Relaxed structures from a DFT study of As on Si's site in Si3N4 (P63/m)

They can include metastable forms and reference structures, such as a clean host or a free molecule. Learned potentials proposed many of the starting structures, and made any amorphous part.

A periodic cell (AsN96Si71, charge -4, atomic moments summing to 0.6 μB), relaxed in r2SCAN:
168
Lattice="0 13.1731 0 11.4083 6.5866 0 -3.8028 6.5866 -11.6244" pbc="T T T"
N -2.278 8.495 -10.899
N 1.031 10.968 -10.895
N 3.79 10.955 -10.898
Si -2.253 11.646 -10.89
Si 5.367 11.665 -10.911
Si 2.417 12.005 -10.898
N -2.27 13.432 -10.896
N 5.056 13.364 -10.916
N 1.299 15.099 -10.905
Si -0.241 15.885 -10.901
N -2.711 17.474 -10.9
N 0.008 17.583 -10.896
N 4.788 17.638 -10.91
N 7.645 17.687 -10.877
Si 1.632 18.211 -10.873
Si 6.278 18.546 -10.895
Si -1.396 18.654 -10.902
N 1.458 19.954 -10.893
N 5.193 21.738 -10.896
Si 3.604 22.414 -10.895
As 7.716 13.724 -10.805
N 6.225 11.182 -9.466
Si -2.398 14.339 -9.451
Si 5.201 14.37 -9.451
Si 2.158 14.671 -9.459
N 3.714 15.306 -9.468
Si 7.829 23.667 -9.455
Si -1.57 8.104 -9.433
N 0.039 8.784 -9.399
Si 0.214 10.496 -9.437
N -1.338 11.231 -9.431
N 2.336 12.94 -9.445
N -1.024 15.391 -9.426
Si 4.191 16.96 -9.429
N 2.477 17.734 -9.435
N -1.239 19.549 -9.399
N 6.159 19.567 -9.432
Si 1.394 20.896 -9.44
Si 6.019 21.265 -9.441
N 2.806 21.915 -9.439
N 7.608 21.952 -9.43
N 6.133 15.713 -9.19
Si 7.319 15.905 -8.055
Si -1.335 5.426 -7.985
N -2.455 8.584 -8.003
Si 3.6 9.255 -7.993
N 1.034 10.98 -7.974
N 3.805 10.969 -7.997
Si -2.211 11.661 -8.003
Si 5.398 11.657 -8.009
Si 2.423 12.011 -7.995
N -2.369 13.396 -7.99
N 5.201 13.355 -7.994
N 1.353 15.11 -7.983
Si -0.204 15.853 -7.983
N 0.035 17.554 -7.958
Si 1.643 18.213 -8.008
Si 6.22 18.628 -7.987
N 1.453 19.949 -7.98
N 5.19 21.745 -7.978
N 8.639 24.185 -7.999
N 7.612 17.613 -7.918
N 4.768 17.7 -7.935
Si -1.622 8.115 -6.561
N 6.235 11.198 -6.55
Si 5.226 14.349 -6.577
N 3.824 15.38 -6.553
N -1.406 6.385 -6.532
Si 1.38 7.731 -6.54
N -0.007 8.772 -6.534
N 2.786 8.758 -6.537
Si 0.208 10.49 -6.536
Si 7.827 10.512 -6.549
N -1.362 11.218 -6.533
N 2.398 12.967 -6.544
Si 2.234 14.698 -6.549
N -1.016 15.361 -6.534
N 6.624 15.352 -6.5
Si 4.017 17.106 -6.529
N 2.419 17.771 -6.512
N 6.21 19.576 -6.515
Si 8.998 20.922 -6.538
Si 6.027 21.29 -6.531
N 7.617 21.969 -6.536
N -0.002 4.393 -5.086
Si 1.589 5.06 -5.073
Si -1.377 5.437 -5.078
N 1.413 6.79 -5.079
N 5.185 8.565 -5.079
Si 3.598 9.263 -5.091
N 1.024 10.993 -5.083
N 3.806 10.979 -5.106
N 8.622 11.013 -5.091
Si 5.399 11.664 -5.101
Si 2.425 12.02 -5.095
N 5.221 13.386 -5.103
N 1.393 15.145 -5.097
N 8.999 15.153 -5.077
Si -0.199 15.844 -5.08
Si 7.41 15.85 -5.077
N 4.824 17.593 -5.069
N 7.615 17.571 -5.054
Si 9.203 18.253 -5.085
Si 6.231 18.608 -5.08
N 9.021 19.975 -5.087
N 6.226 11.195 -3.653
N -0.989 15.338 -3.657
N 2.432 4.62 -3.622
N 6.191 6.381 -3.628
Si 1.386 7.737 -3.625
Si 6.027 8.106 -3.626
N 0.011 8.787 -3.629
N 2.784 8.764 -3.647
N 7.615 8.786 -3.64
Si 0.216 10.505 -3.624
Si 7.819 10.505 -3.633
N 2.402 12.964 -3.648
N 10.006 12.972 -3.63
Si 5.194 14.326 -3.644
Si 2.202 14.696 -3.623
Si 9.828 14.691 -3.63
N 6.598 15.344 -3.625
N 3.807 15.363 -3.644
Si 4.012 17.082 -3.625
N 10.04 17.792 -3.632
Si 9.016 20.923 -3.614
N 0.002 4.399 -2.216
Si 1.584 5.055 -2.152
Si 6.225 5.426 -2.176
N 1.427 6.797 -2.175
N 5.157 8.53 -2.191
Si 3.596 9.261 -2.193
N 1.028 11.011 -2.177
N 3.824 10.963 -2.23
N 8.591 11.04 -2.196
Si 5.414 11.644 -2.179
Si 2.457 12.012 -2.191
Si 10.028 12.01 -2.162
N 5.249 13.37 -2.196
N 1.379 15.142 -2.177
N 8.992 15.153 -2.185
Si 7.402 15.835 -2.172
N 7.599 17.547 -2.171
N 4.832 17.574 -2.184
Si 9.187 18.238 -2.178
N 8.94 19.931 -2.202
Si -0.25 2.669 -2.105
N 10.178 8.862 -0.873
Si 8.964 7.781 -0.75
N 2.775 8.804 -0.752
N 2.571 12.956 -0.779
N 3.846 15.368 -0.762
Si 4.015 3.906 -0.725
N 2.46 4.635 -0.724
N 6.154 6.365 -0.726
Si 1.401 7.749 -0.717
Si 5.974 8.094 -0.717
N 0.002 8.778 -0.738
N 7.53 8.774 -0.735
Si 0.217 10.496 -0.72
Si 7.845 10.474 -0.714
N 6.229 11.183 -0.734
N 9.965 12.974 -0.735
Si 5.198 14.307 -0.727
Si 2.244 14.676 -0.736
Si 9.822 14.676 -0.726
N 6.611 15.32 -0.723
N 10.018 17.756 -0.729

A periodic cell (AsN48Si35, charge -3), relaxed in r2SCAN:
84
Lattice="3.8028 -6.5866 5.8122 -7.6055 0 5.8122 -3.8028 -6.5866 -5.8122" pbc="T T T"
N -2.82 -8.66 -2.191
N -6.201 -6.42 -2.19
N -2.34 -4.632 -2.132
N -1.407 -10.781 -1.076
Si -6.126 -5.405 -0.773
Si -3.528 -9.303 -0.716
N -5.155 -8.583 -0.732
N -8.972 -6.785 -0.734
N -1.35 -6.814 -0.692
Si -1.547 -5.092 -0.696
N -4.697 -4.461 -0.739
N -1.353 -1.953 -0.713
N -7.572 -8.765 0.693
N -2.791 -8.747 0.738
Si -5.936 -8.128 0.749
Si -8.94 -7.712 0.735
N -6.142 -6.381 0.707
Si -3.945 -3.925 0.686
N -3.778 -2.192 0.736
Si -2.199 -1.472 0.729
N 0.023 -8.797 0.795
Si -1.356 -7.8 0.752
N -2.361 -4.608 0.751
As -0.106 -10.724 1.138
N -4.047 -11.066 2.111
N -4.756 -4.416 2.142
Si -2.611 -11.984 2.216
N -5.116 -8.613 2.183
N -8.953 -6.786 2.197
N -1.38 -6.788 2.189
Si -6.137 -5.452 2.167
Si 1.412 -5.421 2.187
Si -1.555 -5.076 2.199
Si -9.074 -5.049 2.233
N 0.026 -4.372 2.206
Si -7.365 -2.68 2.206
Si 0.226 -2.647 2.191
N -1.373 -1.976 2.17
Si -3.364 -9.464 2.256
N -7.477 -4.392 2.261
N -1.827 -10.549 2.636
Si -0.224 -10.467 3.451
Si -7.898 -10.469 3.613
N -7.576 -8.764 3.591
Si -5.962 -8.143 3.602
Si 1.581 -8.117 3.638
Si -8.958 -7.743 3.65
N -6.124 -6.399 3.626
N 1.38 -6.413 3.606
N -2.435 -4.641 3.633
Si -3.997 -3.915 3.598
N -3.789 -2.206 3.614
Si -2.189 -1.537 3.644
Si -5.168 -1.166 3.648
N -6.326 -11.26 3.668
N -0.004 -8.748 3.693
N -2.879 -8.544 3.709
Si -1.38 -7.718 3.663
N -6.571 -2.173 3.665
N -3.714 -10.956 4.993
Si 1.331 -5.385 5.031
N -4.84 -4.375 5.028
Si -5.319 -11.63 5.062
Si -3.592 -9.227 5.094
N -5.197 -8.591 5.105
N -1.388 -6.784 5.127
Si -6.195 -5.45 5.077
Si -1.638 -5.079 5.109
N -7.564 -4.396 5.133
N -0.096 -4.401 5.102
Si -7.38 -2.675 5.11
Si -1.371 -7.763 6.546
N -6.153 -6.39 6.535
N 1.408 -6.336 6.54
N -2.552 -4.696 6.511
Si -4.048 -3.88 6.483
N -6.563 -2.141 6.549
N -5.883 -11.131 6.555
N -2.777 -8.772 6.558
Si -6.019 -8.14 6.559
N -4.827 -4.378 7.9
N -5.145 -8.569 8.016
N -1.47 -6.837 8.003
Si -1.772 -5.122 7.989

A periodic cell (AsN48Si35, charge -5), relaxed in r2SCAN:
84
Lattice="3.8028 -6.5866 5.8122 -7.6055 0 5.8122 -3.8028 -6.5866 -5.8122" pbc="T T T"
N -2.799 -8.664 -2.186
N -6.203 -6.442 -2.178
N -2.482 -4.701 -2.117
N -1.452 -10.781 -1.031
N -8.72 -6.846 -0.947
Si -6.252 -5.427 -0.762
Si -3.509 -9.334 -0.733
N -5.143 -8.581 -0.722
N -1.394 -6.803 -0.652
Si -1.601 -5.098 -0.713
N -4.818 -4.436 -0.669
N -1.349 -1.936 -0.745
N -2.778 -8.761 0.742
N -7.607 -8.705 0.704
Si -6.012 -8.098 0.72
Si -9.04 -7.444 0.722
N -6.179 -6.366 0.719
N -9.956 -5.919 0.72
Si -4.008 -3.943 0.734
N -3.774 -2.221 0.697
Si -2.195 -1.489 0.712
N 0.146 -8.522 0.794
Si -1.34 -7.774 0.77
N -2.406 -4.616 0.761
Si -9.316 -5.116 2.135
Si -2.478 -12.001 2.211
N -3.939 -11.029 2.151
Si -3.556 -9.342 2.182
N -5.149 -8.544 2.182
N -1.435 -6.787 2.208
Si -6.302 -5.431 2.17
Si 1.433 -5.34 2.224
Si -1.564 -5.07 2.2
N -7.664 -4.375 2.175
N -4.849 -4.432 2.171
N 0.008 -4.342 2.207
Si -7.393 -2.686 2.177
Si 0.259 -2.612 2.165
N -1.352 -1.96 2.156
N -8.694 -6.815 2.388
N -1.382 -10.849 2.474
N -3.737 -2.272 3.513
N -6.349 -11.38 3.588
Si -0.255 -10.532 3.607
N -2.806 -8.746 3.637
Si -5.966 -8.062 3.646
Si 1.587 -8.083 3.613
Si -1.379 -7.78 3.62
N 1.323 -6.39 3.609
N -2.462 -4.677 3.628
Si -4.02 -3.942 3.598
N -6.535 -2.215 3.617
Si -2.176 -1.546 3.636
Si -5.101 -1.218 3.55
Si -7.845 -10.5 3.712
N -7.509 -8.806 3.728
N 0.018 -8.798 3.661
Si -8.893 -7.775 3.715
N -6.152 -6.333 3.651
Si -5.497 -11.73 5.112
N -3.848 -10.98 5.056
Si -3.604 -9.28 5.078
N -5.053 -8.357 5.079
N -1.44 -6.83 5.072
Si -6.205 -5.368 5.09
Si 1.308 -5.397 5.057
Si -1.674 -5.109 5.1
N -7.618 -4.364 5.098
N -0.132 -4.424 5.119
N -4.838 -4.322 5.054
Si -7.359 -2.64 5.088
As -6.966 -10.416 6.533
N -2.756 -8.825 6.527
Si -1.372 -7.799 6.492
N 1.39 -6.367 6.527
N -2.538 -4.677 6.518
Si -4.049 -3.803 6.528
N -6.545 -2.128 6.525
Si -5.904 -7.965 6.553
N -6.075 -6.235 6.555
N -1.41 -6.859 7.908
N -5.052 -8.371 8.026
Si -1.697 -5.145 7.97
N -4.822 -4.293 7.967

A periodic cell (AsN48Si35, net moment 1 μB), relaxed in HSE06:
84
Lattice="3.8028 -6.5866 5.8122 -7.6055 0 5.8122 -3.8028 -6.5866 -5.8122" pbc="T T T"
N -2.776 -8.754 -2.18
N -2.398 -4.596 -2.154
N -6.247 -6.414 -2.141
Si -3.995 -3.926 -2.074
N -1.065 -11.057 -0.969
Si -3.576 -9.275 -0.731
N -5.158 -8.56 -0.72
N -9.02 -6.782 -0.732
N -1.409 -6.783 -0.727
Si -6.218 -5.439 -0.706
Si -1.567 -5.056 -0.711
N -1.363 -1.961 -0.731
N -4.806 -4.433 -0.645
As -0.327 -10.523 0.725
N -7.597 -8.777 0.71
N -2.749 -8.79 0.726
N 0.021 -8.722 0.724
Si -6.002 -8.109 0.727
Si -8.978 -7.73 0.723
Si -1.383 -7.715 0.728
N -6.201 -6.389 0.743
N -2.402 -4.605 0.743
N -3.783 -2.191 0.737
Si -2.192 -1.506 0.727
Si -3.991 -3.911 0.769
Si -2.448 -12.046 2.225
Si -5.39 -11.655 2.16
N -3.805 -10.985 2.17
Si -3.577 -9.274 2.182
N -5.159 -8.556 2.175
N -9.016 -6.782 2.18
N -1.413 -6.788 2.185
Si -6.217 -5.435 2.186
Si 1.394 -5.432 2.16
Si -9.188 -5.055 2.194
Si -1.57 -5.061 2.19
N -7.593 -4.391 2.187
N -4.812 -4.418 2.196
N 0.019 -4.385 2.182
Si -7.379 -2.677 2.18
Si 0.224 -2.667 2.179
N -1.362 -1.961 2.184
N -1.059 -11.076 2.421
Si -7.798 -10.493 3.527
N -6.211 -11.188 3.606
N -7.595 -8.778 3.61
N -2.777 -8.761 3.634
N 0.004 -8.8 3.649
Si -6.001 -8.108 3.626
Si 1.592 -8.125 3.623
Si -8.979 -7.736 3.63
Si -1.369 -7.749 3.633
N -6.191 -6.385 3.633
N 1.364 -6.414 3.591
N -2.416 -4.613 3.632
Si -4.003 -3.916 3.629
N -6.575 -2.171 3.63
N -3.797 -2.205 3.631
Si -2.206 -1.536 3.644
Si -5.169 -1.152 3.631
Si 1.357 -5.457 5.036
Si -5.387 -11.643 5.067
N -3.791 -10.977 5.083
Si -3.578 -9.264 5.085
N -5.163 -8.558 5.079
N -1.396 -6.797 5.085
Si -6.212 -5.429 5.077
Si -1.587 -5.072 5.081
N -7.585 -4.384 5.093
N -4.812 -4.413 5.061
N -0.003 -4.4 5.081
Si -7.381 -2.666 5.085
N -6.201 -11.184 6.537
N -2.772 -8.763 6.538
Si -5.978 -8.094 6.532
Si -1.368 -7.746 6.537
N -6.177 -6.377 6.522
N 1.442 -6.359 6.536
N -2.423 -4.617 6.522
Si -4.003 -3.906 6.493
N -6.578 -2.164 6.538
N -4.81 -4.416 7.914
N -5.164 -8.563 7.986
N -1.397 -6.793 7.986

A periodic cell (AsN48Si35, charge -2, net moment 1 μB), relaxed in HSE06:
84
Lattice="3.8028 -6.5866 5.8122 -7.6055 0 5.8122 -3.8028 -6.5866 -5.8122" pbc="T T T"
N -2.801 -8.716 -2.191
N -6.293 -6.402 -2.159
N -2.388 -4.583 -2.192
N -1.164 -11.003 -0.831
Si -3.577 -9.261 -0.729
N -5.178 -8.541 -0.736
N -9.004 -6.775 -0.727
N -1.447 -6.77 -0.729
Si -6.207 -5.424 -0.733
Si -1.585 -5.061 -0.731
N -4.785 -4.439 -0.743
N -1.379 -1.938 -0.732
N -7.594 -8.772 0.701
N -2.824 -8.719 0.721
Si -6.006 -8.095 0.722
Si -1.334 -7.774 0.729
Si -8.959 -7.723 0.735
N -6.177 -6.368 0.726
N -2.408 -4.584 0.722
Si -4 -3.91 0.704
N -3.818 -2.193 0.717
Si -2.238 -1.503 0.713
N 0.017 -8.661 0.752
As -0.029 -12.213 0.968
Si -2.521 -12.018 2.2
Si -5.44 -11.633 2.189
N -1.038 -11.161 2.207
N -3.854 -10.947 2.189
Si -3.596 -9.234 2.166
N -5.187 -8.537 2.181
N -8.897 -6.795 2.2
N -1.476 -6.768 2.183
Si -6.194 -5.43 2.187
Si 1.403 -5.412 2.174
Si -9.109 -5.062 2.201
Si -1.589 -5.059 2.181
N -7.539 -4.365 2.214
N -4.796 -4.415 2.161
N 0.001 -4.371 2.178
Si 0.211 -2.655 2.178
Si -7.392 -2.646 2.183
N -1.387 -1.95 2.166
Si -0.207 -10.53 3.566
N -7.6 -8.78 3.629
N -2.776 -8.766 3.623
N -0.021 -8.811 3.642
Si 1.561 -8.113 3.603
Si -1.377 -7.737 3.606
N -6.167 -6.368 3.642
N 1.304 -6.408 3.594
N -2.437 -4.594 3.63
Si -4.011 -3.893 3.613
N -6.584 -2.151 3.642
N -3.813 -2.186 3.606
Si -2.223 -1.519 3.63
Si -5.183 -1.136 3.636
N -6.241 -11.195 3.653
Si -7.863 -10.498 3.708
Si -6.021 -8.108 3.652
Si -8.966 -7.738 3.655
Si 1.327 -5.407 5.036
Si -5.354 -11.617 5.086
N -3.765 -10.955 5.077
Si -3.592 -9.236 5.081
N -5.158 -8.533 5.086
N -1.442 -6.792 5.075
Si -6.206 -5.411 5.095
Si -1.623 -5.065 5.083
N -7.599 -4.371 5.089
N -4.821 -4.367 5.059
N -0.063 -4.377 5.082
Si -7.398 -2.653 5.091
N -2.774 -8.753 6.538
Si -6.073 -8.103 6.541
Si -1.384 -7.725 6.534
N 1.268 -6.375 6.536
N -6.097 -6.325 6.532
N -2.459 -4.622 6.536
Si -4.03 -3.897 6.538
N -6.568 -2.163 6.541
N -6.077 -11.191 6.567
N -5.156 -8.533 7.995
N -1.43 -6.775 7.993
N -4.812 -4.377 7.986

A periodic cell (AsN48Si35, charge -4, net moment 1 μB), relaxed in HSE06:
84
Lattice="3.8028 -6.5866 5.8122 -7.6055 0 5.8122 -3.8028 -6.5866 -5.8122" pbc="T T T"
As -3.704 -6.009 -4.991
N -2.803 -8.701 -2.206
N -6.175 -6.407 -2.197
N -2.465 -4.57 -2.212
N -1.232 -10.888 -0.856
N -8.849 -6.794 -0.784
Si -6.182 -5.419 -0.766
Si -1.627 -5.054 -0.761
Si -3.554 -9.268 -0.727
N -5.172 -8.571 -0.737
N -1.455 -6.764 -0.737
N -4.773 -4.424 -0.703
N -1.391 -1.986 -0.738
N -7.597 -8.747 0.703
N -2.824 -8.697 0.711
Si -5.974 -8.119 0.748
Si -1.341 -7.774 0.724
Si -9.001 -7.682 0.716
N -6.15 -6.374 0.709
N -2.408 -4.589 0.726
Si -4.002 -3.916 0.722
N -3.819 -2.2 0.732
Si -2.24 -1.504 0.702
N 0.02 -8.636 0.764
N -3.907 -11.045 2.143
N -1.382 -1.983 2.145
Si -2.418 -11.975 2.172
Si -3.394 -9.402 2.197
N -5.123 -8.602 2.177
N -8.858 -6.788 2.216
N -1.468 -6.76 2.182
Si -6.215 -5.444 2.171
Si 1.422 -5.406 2.179
Si -9.177 -5.061 2.182
Si -1.581 -5.059 2.178
N -7.57 -4.377 2.212
N -4.81 -4.417 2.171
N 0.008 -4.38 2.182
Si -7.398 -2.661 2.187
Si 0.226 -2.666 2.168
N -1.511 -10.612 2.434
N -6.263 -11.224 3.645
Si -0.305 -10.444 3.559
N -7.578 -8.775 3.622
Si -5.976 -8.137 3.614
Si 1.565 -8.1 3.611
Si -1.396 -7.704 3.626
N -6.149 -6.383 3.631
N 1.352 -6.392 3.6
N -2.442 -4.606 3.626
Si -4.015 -3.903 3.614
N -6.576 -2.165 3.644
N -3.785 -2.203 3.582
Si -2.192 -1.523 3.625
Si -5.157 -1.158 3.617
Si -7.865 -10.489 3.716
N -0.02 -8.741 3.695
N -2.84 -8.636 3.68
Si -8.947 -7.742 3.65
N -3.755 -10.957 5.035
Si -5.351 -11.656 5.062
Si -3.603 -9.235 5.087
N -5.176 -8.552 5.098
N -1.443 -6.77 5.095
Si -6.214 -5.423 5.08
Si 1.359 -5.386 5.05
Si -1.627 -5.049 5.094
N -7.62 -4.391 5.063
N -4.837 -4.361 5.052
N -0.067 -4.379 5.074
Si -7.396 -2.674 5.087
N -6.083 -11.272 6.524
N -2.783 -8.759 6.547
Si -6.073 -8.099 6.539
Si -1.386 -7.732 6.53
N 1.256 -6.388 6.514
N -6.083 -6.317 6.53
N -2.5 -4.63 6.524
Si -4.05 -3.861 6.532
N -6.516 -2.273 6.527
N -5.157 -8.531 7.997
N -1.469 -6.806 7.983
Si -1.673 -5.071 7.987
N -4.808 -4.367 7.981

A periodic cell (AsN48Si35, net moment 1 μB), relaxed in DD-RSH-CAM:
84
Lattice="3.8028 -6.5866 5.8122 -7.6055 0 5.8122 -3.8028 -6.5866 -5.8122" pbc="T T T"
N -2.781 -8.756 -2.181
N -2.394 -4.6 -2.153
N -6.244 -6.406 -2.142
Si -3.989 -3.925 -2.07
N -1.055 -11.053 -0.974
Si -3.582 -9.275 -0.731
N -5.163 -8.557 -0.721
N -9.021 -6.788 -0.732
N -1.409 -6.79 -0.727
Si -6.215 -5.434 -0.705
Si -1.565 -5.062 -0.711
N -1.367 -1.959 -0.73
N -4.801 -4.43 -0.642
As -0.322 -10.526 0.725
N -7.597 -8.777 0.709
N -2.757 -8.789 0.726
N 0.018 -8.729 0.724
Si -6.005 -8.103 0.727
Si -8.981 -7.736 0.723
Si -1.387 -7.722 0.728
N -6.2 -6.383 0.743
N -2.398 -4.61 0.744
N -3.784 -2.192 0.738
Si -2.195 -1.501 0.728
Si -3.986 -3.912 0.771
Si -2.439 -12.037 2.224
Si -5.385 -11.66 2.159
N -3.803 -10.985 2.171
Si -3.583 -9.273 2.182
N -5.164 -8.553 2.175
N -9.017 -6.787 2.179
N -1.413 -6.795 2.185
Si -6.214 -5.43 2.186
Si 1.398 -5.428 2.159
Si -9.187 -5.06 2.194
Si -1.567 -5.067 2.19
N -7.595 -4.391 2.186
N -4.807 -4.416 2.197
N 0.019 -4.386 2.181
Si -7.387 -2.676 2.179
Si 0.217 -2.668 2.179
N -1.367 -1.958 2.185
N -1.049 -11.072 2.426
Si -7.791 -10.494 3.523
N -6.206 -11.192 3.605
N -7.595 -8.778 3.609
N -2.783 -8.763 3.634
Si -6.003 -8.102 3.626
Si 1.59 -8.118 3.623
Si -1.373 -7.754 3.633
Si -8.983 -7.741 3.629
N -6.19 -6.379 3.633
N 1.368 -6.406 3.592
N -2.412 -4.616 3.632
Si -3.996 -3.915 3.63
N -6.58 -2.174 3.63
N -3.797 -2.205 3.631
Si -2.209 -1.529 3.643
Si -5.174 -1.157 3.631
N 0.005 -8.799 3.65
Si 1.365 -5.449 5.036
Si -5.385 -11.648 5.066
N -3.792 -10.977 5.084
Si -3.586 -9.263 5.085
N -5.17 -8.556 5.08
N -1.397 -6.802 5.085
Si -6.208 -5.424 5.078
Si -1.583 -5.076 5.08
N -7.585 -4.385 5.093
N -4.807 -4.411 5.061
N -0.001 -4.4 5.08
Si -7.388 -2.666 5.084
N -6.203 -11.19 6.536
N -2.778 -8.765 6.538
Si -5.985 -8.09 6.532
Si -1.372 -7.751 6.538
N -6.177 -6.373 6.522
N 1.442 -6.354 6.536
N -2.417 -4.62 6.521
Si -3.996 -3.907 6.492
N -6.584 -2.166 6.537
N -4.805 -4.414 7.911
N -5.17 -8.561 7.986
N -1.397 -6.798 7.986

A periodic cell (AsN48Si35, charge -2, net moment 1 μB), relaxed in DD-RSH-CAM:
84
Lattice="3.8028 -6.5866 5.8122 -7.6055 0 5.8122 -3.8028 -6.5866 -5.8122" pbc="T T T"
N -2.808 -8.72 -2.188
N -6.291 -6.394 -2.159
N -2.38 -4.588 -2.192
N -1.166 -11.009 -0.857
Si -3.583 -9.259 -0.724
N -5.184 -8.54 -0.736
N -9.001 -6.788 -0.725
N -1.451 -6.769 -0.734
Si -6.204 -5.424 -0.728
Si -1.583 -5.062 -0.729
N -4.785 -4.437 -0.746
N -1.388 -1.935 -0.733
N -7.592 -8.772 0.703
N -2.822 -8.722 0.723
Si -6.006 -8.092 0.724
Si -1.339 -7.763 0.727
Si -8.963 -7.732 0.739
N -6.178 -6.365 0.731
N -2.408 -4.585 0.723
Si -3.998 -3.912 0.701
N -3.818 -2.195 0.717
Si -2.241 -1.498 0.714
N 0.019 -8.63 0.751
As -0.027 -12.197 0.979
Si -2.518 -12.018 2.196
Si -5.436 -11.641 2.193
N -1.033 -11.168 2.22
N -3.853 -10.951 2.189
Si -3.604 -9.235 2.163
N -5.192 -8.536 2.185
N -8.898 -6.802 2.203
N -1.48 -6.77 2.189
Si -6.185 -5.425 2.188
Si 1.403 -5.406 2.174
Si -9.099 -5.071 2.204
Si -1.587 -5.062 2.18
N -7.535 -4.366 2.213
N -4.787 -4.41 2.162
N 0 -4.368 2.179
Si 0.205 -2.652 2.179
Si -7.397 -2.646 2.183
N -1.394 -1.949 2.168
Si -0.196 -10.529 3.571
N -7.602 -8.779 3.631
N -2.785 -8.769 3.62
N -0.022 -8.81 3.639
Si 1.559 -8.111 3.597
Si -1.383 -7.742 3.609
N -6.169 -6.364 3.641
N 1.301 -6.407 3.591
N -2.434 -4.595 3.628
Si -4.007 -3.895 3.618
N -6.587 -2.151 3.641
N -3.812 -2.188 3.607
Si -2.226 -1.511 3.632
Si -5.184 -1.141 3.634
N -6.235 -11.2 3.655
Si -7.857 -10.498 3.697
Si -6.025 -8.103 3.655
Si -8.972 -7.744 3.656
Si 1.325 -5.402 5.03
Si -5.347 -11.632 5.084
N -3.763 -10.957 5.078
Si -3.596 -9.237 5.079
N -5.16 -8.531 5.086
N -1.441 -6.794 5.075
Si -6.202 -5.405 5.093
Si -1.623 -5.066 5.083
N -7.598 -4.369 5.088
N -4.816 -4.365 5.063
N -0.066 -4.376 5.081
Si -7.406 -2.65 5.088
N -2.78 -8.755 6.538
Si -6.072 -8.087 6.539
Si -1.387 -7.732 6.53
N 1.271 -6.372 6.532
N -6.096 -6.312 6.53
N -2.452 -4.625 6.539
Si -4.022 -3.898 6.539
N -6.575 -2.166 6.539
N -6.066 -11.215 6.569
N -5.158 -8.531 7.989
N -1.427 -6.784 7.989
N -4.809 -4.378 7.981

A periodic cell (AsN48Si35, charge -4, net moment 1 μB), relaxed in DD-RSH-CAM:
84
Lattice="3.8028 -6.5866 5.8122 -7.6055 0 5.8122 -3.8028 -6.5866 -5.8122" pbc="T T T"
As -3.664 -6.001 -5.072
N -2.824 -8.676 -2.217
N -6.219 -6.412 -2.182
N -2.43 -4.587 -2.2
N -1.343 -10.773 -0.933
N -8.851 -6.806 -0.776
Si -6.179 -5.416 -0.761
Si -3.535 -9.295 -0.737
N -5.168 -8.569 -0.739
N -1.455 -6.773 -0.734
Si -1.609 -5.064 -0.749
N -4.763 -4.434 -0.692
N -1.394 -1.977 -0.726
N -7.594 -8.761 0.695
N -2.838 -8.702 0.722
Si -5.993 -8.099 0.718
Si -1.348 -7.778 0.729
Si -8.985 -7.699 0.723
N -6.159 -6.366 0.717
N -2.398 -4.592 0.733
Si -3.99 -3.919 0.727
N -3.821 -2.199 0.733
Si -2.247 -1.49 0.713
N 0.025 -8.615 0.75
N -1.4 -1.99 2.15
Si -2.446 -11.964 2.196
Si -5.465 -11.66 2.183
N -3.903 -10.997 2.161
Si -3.548 -9.304 2.174
N -5.17 -8.558 2.177
N -8.828 -6.799 2.214
N -1.468 -6.772 2.189
Si -6.214 -5.432 2.177
Si 1.429 -5.394 2.192
Si -9.171 -5.083 2.183
Si -1.574 -5.068 2.184
N -7.565 -4.374 2.218
N -4.802 -4.418 2.174
N 0.011 -4.376 2.191
Si -7.405 -2.662 2.186
Si 0.212 -2.654 2.168
N -1.354 -10.772 2.404
N -6.266 -11.221 3.645
Si -0.265 -10.48 3.574
N -7.583 -8.767 3.617
N -2.841 -8.684 3.646
Si -6.005 -8.107 3.638
Si 1.565 -8.098 3.617
Si -8.959 -7.742 3.647
Si -1.398 -7.739 3.618
N -6.15 -6.366 3.641
N 1.368 -6.389 3.61
N -2.438 -4.62 3.629
Si -4.005 -3.909 3.614
N -6.58 -2.165 3.642
N -3.788 -2.211 3.586
Si -2.199 -1.522 3.627
Si -5.157 -1.165 3.621
Si -7.872 -10.474 3.703
N -0.013 -8.761 3.69
N -3.752 -10.96 5.033
Si -5.35 -11.667 5.06
Si -3.607 -9.243 5.078
N -5.171 -8.536 5.093
N -1.453 -6.797 5.087
Si -6.205 -5.409 5.091
Si 1.364 -5.374 5.057
Si -1.63 -5.076 5.092
N -7.61 -4.386 5.078
N -4.825 -4.361 5.054
N -0.084 -4.397 5.087
Si -7.401 -2.666 5.088
N -6.044 -11.259 6.523
N -2.79 -8.767 6.541
Si -6.068 -8.084 6.544
Si -1.393 -7.744 6.53
N 1.269 -6.37 6.532
N -6.077 -6.306 6.538
N -2.489 -4.649 6.528
Si -4.032 -3.879 6.529
N -6.53 -2.253 6.529
N -5.159 -8.526 8
N -1.454 -6.807 7.984
N -4.8 -4.362 7.969
